Ba4Ir2Pt2C3N (Fmmm)

Ba4Ir2Pt2C3N was modelled from Sr2IrPtN2 (Pmmm) by replacing 75% of the N by C in an ordered pattern, then replacing Sr by Ba.

We optimised the atoms and lattice with plane-wave r2SCAN in our DFT code, keeping the symmetry. For comparison we relaxed it with PBEsol (our DFT code), the machine-learned potential PET-OMat-S and SG4 (VASP).

Computing times, on virtual CPUs of a shared AMD EPYC server
Method | k-points | One run
r2SCAN (our DFT code) | 6×6×6 | 2.1 min on 1 CPU
PBEsol (our DFT code) | 6×6×6 | 69 s on 1 CPU
SG4 (VASP) | 6×6×6 | not given
LAK (VASP) | 6×6×6 | not given
PET-OMat-S | n/a | under 1 s on 1 CPU
One run is the wall time to compute the 12-atom cell from scratch, at fixed geometry with those k-points, plus any analysis of its bands, orbitals and charges, which differs between methods.

The formation energy's elemental references include diamond-cubic C. SG4 is a GGA for solids, built on the semiclassical atom's expansion to fourth order. The density of states is a broadened average over interpolated bands, and can be 20% or more from the value at the Fermi level itself.

Property | r2SCAN | PBEsol | PET-OMat-S | SG4
Formation energy (eV/atom) | −0.380 | −0.229 | −0.238 | −0.155
Volume per atom (Å³) | 21.78 | 21.10 | 22.30 | 21.03
Bulk modulus (GPa) | n/a | 100 | 87 | n/a
Density of states within 0.4 eV of E_F (states/eV per atom) | 0.37 | 0.40 | n/a | 0.41
Shear modulus (GPa) | n/a | 41 | 35 | n/a
Debye temperature from elasticity (K) | n/a | 256 | 241 | n/a
Highest phonon at Γ (cm⁻¹) | 855 | 881 | 826 | n/a

It has no band gap in r2SCAN. In GPAW, PBEsol gives a formation energy of −0.184 eV/atom (while in our DFT code it gives −0.229 eV/atom).

At 0 K, r2SCAN finds no imaginary vibration at the zone centre, though PET-OMat-S finds a vibration that is very soft or unstable.

The crystal is orthorhombic, Fmmm (No. 69), with a = 7.691 Å, b = 7.754 Å, c = 17.528 Å. Its sites are C 8f (1/4, 1/4, 1/4), 4b (0, 0, 1/2); N 4a (0, 0, 0); Ba 16m (0, 0.248, 0.1206); Ir 8g (0.254, 0, 0); Pt 8d (1/4, 0, 1/4).